V9Au2Al (Pmmm)

The starting structure is Materials Project mp-1228971.

Method
VASP relaxed the atoms and the lattice in PBE, with PBE PAW potentials (Al, V_pv, Au), a 520 eV cutoff, Gaussian smearing of 0.1 eV and 6×6×2 k-points along the computed cell's own vectors. The spins are collinear and spin–orbit coupling is left out, so no moment has an orbital part. An atom's moment is the part within a sphere round it, so the atoms' moments needn't add up to the cell's.

Computing times, on virtual CPUs of a shared Intel Xeon server
Method | k-points | Work | Runs | Total CPU time
PBE (VASP) | 6×6×2 | 1 cell of 24 atoms, relaxed | 3 | 6.8 h
A total includes any relaxation, mostly from another method's geometry, and further runs for band edges, spin states, other properties or references, whose cells and meshes can differ.

The PBE formation energy is against the pure elements, each relaxed by the same method, and has no fitted corrections. In a test on known compounds, such values lay typically 0.05 eV per atom from measured enthalpies, and over 0.18 in one case of ten. It doesn't show whether the crystal is stable against other compounds.

Structure
The crystal is orthorhombic (Pmmm). Its 24-atom cell in fractional coordinates:
a, b, c = 4.842, 4.854, 14.545 Å; α, β, γ = 90°, 90°, 90°
Al 0.5 0.5 0.8349
Al 0.5 0.5 0.1651
V 0 0.5 0.9179
V 0 0.5 0.2497
V 0 0.5 0.5812
V 0.5 0.252 0.671
V 0.5 0.2535 0
V 0.5 0.252 0.329
V 0.7438 0 0.8335
V 0.7438 0 0.1665
V 0.7523 0 0.5
V 0 0.5 0.7503
V 0 0.5 0.0821
V 0 0.5 0.4188
V 0.5 0.748 0.671
V 0.5 0.7465 0
V 0.5 0.748 0.329
V 0.2562 0 0.8335
V 0.2562 0 0.1665
V 0.2477 0 0.5
Au 0.5 0.5 0.5
Au 0 0 0.6665
Au 0 0 0
Au 0 0 0.3335

Spin moments in μB, in the same order of atoms:
PBE: −0.01 −0.01 0.23 0.14 0.09 0.20 0.19 0.20 0.18 0.18 0.11 0.14 0.23 0.09 0.20 0.19 0.20 0.18 0.18 0.11 0.01 0.03 0.05 0.03

Results
Net spin moment of the 24-atom cell: PBE gives 3.69 μB
Formation energy: PBE gives −0.102 eV/atom
Volume: PBE gives 14.24 Å³ per atom

In PBE the state given has parallel spins, and no gap or one of under 0.1 eV. Its spins started with sizes of 2.5 μB on V. The crystal was relaxed from a start with parallel spins. No other order was tried, so the true one is left open. The relaxation kept the symmetry of the atoms and their starting spins. Any distortions of under 0.02 Å were then averaged out.